Relaxed structures: InGaPSb

Superlattices of InGaPSb and InGaAsSb were built with (001) interfaces. Each has n planes of P and then n of As, and n was varied. Indices refer to the conventional cell of the ordered crystal (P2221). Each stands free: its atoms and lattice relaxed, so the two kinds of layer share one in-plane lattice. The two pure crystals are given unstrained, in the same structure.

InGaPSb (P2221), relaxed in LDA (GPAW):
{"group": "P222_1", "cell": {"a": 5.943, "b": 5.953, "c": 5.903}, "sites": [["Ga", "2a", 0.2749, 0, 0.5], ["In", "2b", 0.275, 0.5, 0], ["P", "2d", 0.5, 0.2315, 0.25], ["Sb", "2c", 0, 0.2327, 0.75]]}

In2Ga2AsPSb2 (P2), 1 + 1 superlattice, relaxed in PBEsol (VASP):
{"group": "P2", "cell": {"a": 6.015, "b": 6.075, "c": 6.046, "beta": 90.23}, "sites": [["As", "1d", 0.5, 0.77, 0.5], ["Ga", "2e", 0.2444, 0.0046, 0.727], ["In", "2e", 0.2458, 0.4948, 0.2707], ["P", "1b", 0, 0.2308, 0.5], ["Sb", "1a", 0, 0.7688, 0], ["Sb", "1c", 0.5, 0.2316, 0]]}

In2Ga2AsPSb2 (P2), 1 + 1 superlattice, relaxed in LDA (GPAW):
{"group": "P2", "cell": {"a": 5.959, "b": 6.008, "c": 5.985, "beta": 90.2}, "sites": [["As", "1d", 0.5, 0.7686, 0.5], ["Ga", "2e", 0.2454, 0.004, 0.7295], ["In", "2e", 0.2455, 0.4951, 0.271], ["P", "1b", 0, 0.232, 0.5], ["Sb", "1a", 0, 0.7676, 0], ["Sb", "1c", 0.5, 0.2336, 0]]}

In2Ga2AsPSb2 (P2), 2 + 2 superlattice, relaxed in r2SCAN (VASP):
{"group": "P2", "cell": {"a": 6.098, "b": 6.064, "c": 12.079, "beta": 90.0}, "sites": [["As", "2e", 0.2306, 0.5006, 0.8725], ["Ga", "1a", 0, 0.7347, 0], ["Ga", "1b", 0, 0.7218, 0.5], ["Ga", "2e", 0.0057, 0.2727, 0.2552], ["In", "1c", 0.5, 0.2663, 0], ["In", "1d", 0.5, 0.2744, 0.5], ["In", "2e", 0.4923, 0.7287, 0.2543], ["P", "2e", 0.2293, 0.4993, 0.3778], ["Sb", "2e", 0.2315, 0.0016, 0.1273], ["Sb", "2e", 0.2322, 0.9985, 0.6232]]}

In2Ga2AsPSb2 (P2), 2 + 2 superlattice, relaxed in PBEsol (VASP):
{"group": "P2", "cell": {"a": 6.074, "b": 6.047, "c": 12.026, "beta": 90.0}, "sites": [["As", "2e", 0.2307, 0.5009, 0.8723], ["Ga", "1a", 0, 0.7348, 0], ["Ga", "1b", 0, 0.7202, 0.5], ["Ga", "2e", 0.0062, 0.2731, 0.2554], ["In", "1c", 0.5, 0.2667, 0], ["In", "1d", 0.5, 0.2744, 0.5], ["In", "2e", 0.492, 0.7289, 0.2545], ["P", "2e", 0.2299, 0.4991, 0.3779], ["Sb", "2e", 0.2314, 0.0018, 0.1273], ["Sb", "2e", 0.2316, 0.9982, 0.623]]}

InGaAsSb (P2221), relaxed in r2SCAN (VASP):
{"group": "P222_1", "cell": {"a": 6.118, "b": 6.159, "c": 6.095}, "sites": [["As", "2d", 0.5, 0.2302, 0.25], ["Ga", "2a", 0.2671, 0, 0.5], ["In", "2b", 0.2675, 0.5, 0], ["Sb", "2c", 0, 0.2325, 0.75]]}

InGaAsSb (P2221), relaxed in PBEsol (VASP):
{"group": "P222_1", "cell": {"a": 6.099, "b": 6.133, "c": 6.074}, "sites": [["As", "2d", 0.5, 0.2309, 0.25], ["Ga", "2a", 0.2677, 0, 0.5], ["In", "2b", 0.2667, 0.5, 0], ["Sb", "2c", 0, 0.232, 0.75]]}

InGaAsSb (P2221), relaxed in LDA (GPAW):
{"group": "P222_1", "cell": {"a": 6.034, "b": 6.062, "c": 6.013}, "sites": [["As", "2d", 0.5, 0.232, 0.25], ["Ga", "2a", 0.266, 0, 0.5], ["In", "2b", 0.267, 0.5, 0], ["Sb", "2c", 0, 0.2332, 0.75]]}
